Relaxed structures: Zn2Hg2S2TeSe

Biaxial strain was applied to Zn2Hg2S2TeSe in the (001) plane. Positive strain is tensile. Indices refer to the conventional cell of the ordered crystal (Pm). On the hexagonal axes of the simpler crystal in which Te and Se aren't told apart, (001) is of the type {10-10}. The atoms and the rest of the lattice relaxed, so that the only stress is the imposed one.

Zn2Hg2S2TeSe (Pm), -0.5% biaxial strain in the (001) plane, relaxed in PBE (VASP):
{"group": "Pm", "cell": {"a": 6.873, "b": 4.202, "c": 7.355, "beta": 90.09}, "sites": [["Hg", "1a", 0.52, 0, 0.9998], ["Hg", "1b", 0.5005, 0.5, 0.5002], ["S", "1a", 0.6415, 0, 0.3371], ["S", "1b", 0.6459, 0.5, 0.8269], ["Se", "1b", 0.1071, 0.5, 0.4994], ["Te", "1a", 0.1123, 0, 0.0037], ["Zn", "1a", 0.9829, 0, 0.3482], ["Zn", "1b", 0.9864, 0.5, 0.818]]}

Zn2Hg2S2TeSe (Pm), -1% biaxial strain in the (001) plane, relaxed in PBE (VASP):
{"group": "Pm", "cell": {"a": 6.838, "b": 4.181, "c": 7.39, "beta": 90.15}, "sites": [["Hg", "1a", 0.5203, 0, 0.9994], ["Hg", "1b", 0.5012, 0.5, 0.4998], ["S", "1a", 0.641, 0, 0.3354], ["S", "1b", 0.6453, 0.5, 0.8254], ["Se", "1b", 0.1068, 0.5, 0.5009], ["Te", "1a", 0.1116, 0, 0.0053], ["Zn", "1a", 0.9835, 0, 0.3488], ["Zn", "1b", 0.9869, 0.5, 0.8183]]}

Zn2Hg2S2TeSe (Pm), -1.5% biaxial strain in the (001) plane, relaxed in PBE (VASP):
{"group": "Pm", "cell": {"a": 6.804, "b": 4.16, "c": 7.426, "beta": 90.21}, "sites": [["Hg", "1a", 0.5207, 0, 0.999], ["Hg", "1b", 0.502, 0.5, 0.4994], ["S", "1a", 0.6406, 0, 0.3336], ["S", "1b", 0.6446, 0.5, 0.8238], ["Se", "1b", 0.1065, 0.5, 0.5025], ["Te", "1a", 0.1109, 0, 0.007], ["Zn", "1a", 0.984, 0, 0.3493], ["Zn", "1b", 0.9873, 0.5, 0.8186]]}

Zn2Hg2S2TeSe (Pm), -1.5% biaxial strain in the (001) plane, other dimensions held, relaxed in PBE (VASP):
{"group": "Pm", "cell": {"a": 6.804, "b": 4.16, "c": 7.32, "beta": 90.04}, "sites": [["Hg", "1a", 0.5208, 0, 0.0001], ["Hg", "1b", 0.4999, 0.5, 0.4999], ["S", "1a", 0.6412, 0, 0.3363], ["S", "1b", 0.6453, 0.5, 0.8258], ["Se", "1b", 0.1066, 0.5, 0.4999], ["Te", "1a", 0.1121, 0, 0.0047], ["Zn", "1a", 0.9838, 0, 0.3483], ["Zn", "1b", 0.9869, 0.5, 0.8182]]}
